Relaxed structures: CSi3

One point defect at a time was put into CSi3: C-on-Si antisite (next to 4 Si); Si vacancy (next to 2 C); Si-on-C antisite. The perfect cell has 32 atoms. Its lattice was held, and the atoms relaxed.

A neutral C-on-Si antisite (next to 4 Si) in CSi3 (P-4m2), 32-atom cell, relaxed in PBEsol (VASP):
{"group": "I-42m", "cell": {"a": 9.647, "c": 10.022}, "sites": [["C", "2a", 0, 0, 0], ["C", "16j", 0.0017, 0.2441, 0.7594], ["Si", "2b", 0, 0, 0.5], ["Si", "4c", 0, 0.5, 0], ["Si", "8i", 0.1108, 0.1108, 0.1249], ["Si", "8i", 0.1247, 0.1247, 0.6541], ["Si", "8i", 0.2491, 0.2491, 0.5011], ["Si", "16j", 0.1234, 0.3695, 0.3469]]}

A neutral Si vacancy (next to 2 C) in CSi3 (P-4m2), 32-atom cell, relaxed in PBEsol (VASP):
{"group": "Fmm2", "cell": {"a": 13.642, "b": 13.642, "c": 10.022}, "sites": [["C", "8c", 0, 0.1196, 0.3789], ["C", "8c", 0, 0.1467, 0.8647], ["C", "16e", 0.2496, 0.1226, 0.8752], ["Si", "4a", 0, 0, 0.4826], ["Si", "8b", 0.25, 0.25, 0.4716], ["Si", "8c", 0, 0.2437, 0.4739], ["Si", "8d", 0.0889, 0, 0.1093], ["Si", "8d", 0.1324, 0, 0.6289], ["Si", "8d", 0.2351, 0, 0.979], ["Si", "16e", 0.1217, 0.127, 0.7807], ["Si", "16e", 0.1236, 0.118, 0.2755], ["Si", "16e", 0.1262, 0.2481, 0.1261]]}

A neutral Si-on-C antisite in CSi3 (P-4m2), 32-atom cell, relaxed in PBEsol (VASP):
{"group": "I-42m", "cell": {"a": 9.647, "c": 10.022}, "sites": [["C", "2b", 0, 0, 0.5], ["C", "4c", 0, 0.5, 0], ["C", "8i", 0.2384, 0.2384, 0.5003], ["Si", "2a", 0, 0, 0], ["Si", "8i", 0.1188, 0.1188, 0.6034], ["Si", "8i", 0.1484, 0.1484, 0.114], ["Si", "16j", 0.002, 0.2555, 0.7501], ["Si", "16j", 0.1215, 0.3743, 0.4028]]}
